Relaxed structures: TiTa3C3

In TiTa3C3, one Ta atom in 12 (site 1 of 3) was replaced by Sc, Zr or Nb. All runs used one cell of 28 atoms, in which the atoms and the lattice relaxed.

Sc substituting for Ta (site 1 of 3) in TiTa3C3 (R3m), 1 in 12, relaxed in LDA:
{"group": "R3m", "cell": {"a": 6.174, "c": 29.689}, "sites": [["C", "3a", 0, 0, 0.0016], ["C", "3a", 0, 0, 0.4972], ["C", "3a", 0, 0, 0.5855], ["C", "9b", 0.167, 0.3339, 0.3355], ["C", "9b", 0.1687, 0.3374, 0.829], ["C", "9b", 0.1697, 0.3393, 0.9196], ["Sc", "3a", 0, 0, 0.8762], ["Ta", "3a", 0, 0, 0.1233], ["Ta", "3a", 0, 0, 0.7076], ["Ta", "9b", 0.0006, 0.5003, 0.7076], ["Ta", "9b", 0.0042, 0.5021, 0.8763], ["Ta", "9b", 0.1669, 0.3337, 0.4581], ["Ti", "3a", 0, 0, 0.2934], ["Ti", "9b", 0, 0.5, 0.2923]]}

Sc substituting for Ta (site 1 of 3) in TiTa3C3 (R3m), 1 in 12, relaxed in r2SCAN:
{"group": "R3m", "cell": {"a": 6.25, "c": 30.1}, "sites": [["C", "3a", 0, 0, 0.0853], ["C", "3a", 0, 0, 0.5019], ["C", "3a", 0, 0, 0.997], ["C", "9b", 0.167, 0.334, 0.8358], ["C", "9b", 0.1688, 0.3377, 0.3286], ["C", "9b", 0.1701, 0.3402, 0.4195], ["Sc", "3a", 0, 0, 0.3762], ["Ta", "3a", 0, 0, 0.2078], ["Ta", "3a", 0, 0, 0.6233], ["Ta", "9b", 0.0006, 0.5003, 0.2077], ["Ta", "9b", 0.0053, 0.5026, 0.3763], ["Ta", "9b", 0.1668, 0.3336, 0.9582], ["Ti", "3a", 0, 0, 0.7935], ["Ti", "9b", 0.1667, 0.3333, 0.1256]]}

Zr substituting for Ta (site 1 of 3) in TiTa3C3 (R3m), 1 in 12, relaxed in LDA:
{"group": "R3m", "cell": {"a": 6.176, "c": 29.812}, "sites": [["C", "3a", 0, 0, 0.4143], ["C", "3a", 0, 0, 0.5032], ["C", "3a", 0, 0, 0.9981], ["C", "9b", 0.0008, 0.5004, 0.9978], ["C", "9b", 0.0051, 0.5025, 0.5046], ["C", "9b", 0.0071, 0.5036, 0.4133], ["Ta", "3a", 0, 0, 0.2921], ["Ta", "3a", 0, 0, 0.8769], ["Ta", "9b", 0.1669, 0.3337, 0.6257], ["Ta", "9b", 0.167, 0.3339, 0.2091], ["Ta", "9b", 0.168, 0.3361, 0.4574], ["Ti", "3a", 0, 0, 0.7066], ["Ti", "9b", 0.1674, 0.3347, 0.0405], ["Zr", "3a", 0, 0, 0.1239]]}

Zr substituting for Ta (site 1 of 3) in TiTa3C3 (R3m), 1 in 12, relaxed in r2SCAN:
{"group": "R3m", "cell": {"a": 6.251, "c": 30.215}, "sites": [["C", "3a", 0, 0, 0.0855], ["C", "3a", 0, 0, 0.5023], ["C", "3a", 0, 0, 0.9964], ["C", "9b", 0.1671, 0.3342, 0.8359], ["C", "9b", 0.1691, 0.3383, 0.3284], ["C", "9b", 0.1704, 0.3408, 0.4199], ["Ta", "3a", 0, 0, 0.208], ["Ta", "3a", 0, 0, 0.6232], ["Ta", "9b", 0.0003, 0.5002, 0.2078], ["Ta", "9b", 0.0007, 0.5003, 0.6243], ["Ta", "9b", 0.0032, 0.5016, 0.376], ["Ti", "3a", 0, 0, 0.7933], ["Ti", "9b", 0.0014, 0.5007, 0.7928], ["Zr", "3a", 0, 0, 0.3761]]}

Nb substituting for Ta (site 1 of 3) in TiTa3C3 (R3m), 1 in 12, relaxed in LDA:
{"group": "R3m", "cell": {"a": 6.147, "c": 29.792}, "sites": [["C", "3a", 0, 0, 0.4143], ["C", "3a", 0, 0, 0.5033], ["C", "3a", 0, 0, 0.9983], ["C", "9b", 0.0001, 0.5, 0.9981], ["C", "9b", 0.0009, 0.5004, 0.5036], ["C", "9b", 0.001, 0.5005, 0.4141], ["Nb", "3a", 0, 0, 0.1243], ["Ta", "3a", 0, 0, 0.2919], ["Ta", "3a", 0, 0, 0.8761], ["Ta", "9b", 0.1667, 0.3334, 0.6253], ["Ta", "9b", 0.1667, 0.3334, 0.2092], ["Ta", "9b", 0.1671, 0.3342, 0.4575], ["Ti", "3a", 0, 0, 0.7071], ["Ti", "9b", 0.0002, 0.5001, 0.7072]]}

Nb substituting for Ta (site 1 of 3) in TiTa3C3 (R3m), 1 in 12, relaxed in r2SCAN:
{"group": "R3m", "cell": {"a": 6.22, "c": 30.191}, "sites": [["C", "3a", 0, 0, 0.0854], ["C", "3a", 0, 0, 0.502], ["C", "3a", 0, 0, 0.9964], ["C", "9b", 0.1667, 0.3334, 0.8355], ["C", "9b", 0.1672, 0.3344, 0.3294], ["C", "9b", 0.1673, 0.3346, 0.4191], ["Nb", "3a", 0, 0, 0.3756], ["Ta", "3a", 0, 0, 0.2083], ["Ta", "3a", 0, 0, 0.6239], ["Ta", "9b", 0, 0.5, 0.6243], ["Ta", "9b", 0, 0.5, 0.2082], ["Ta", "9b", 0.0014, 0.5007, 0.3758], ["Ti", "3a", 0, 0, 0.7929], ["Ti", "9b", 0.1668, 0.3335, 0.1261]]}
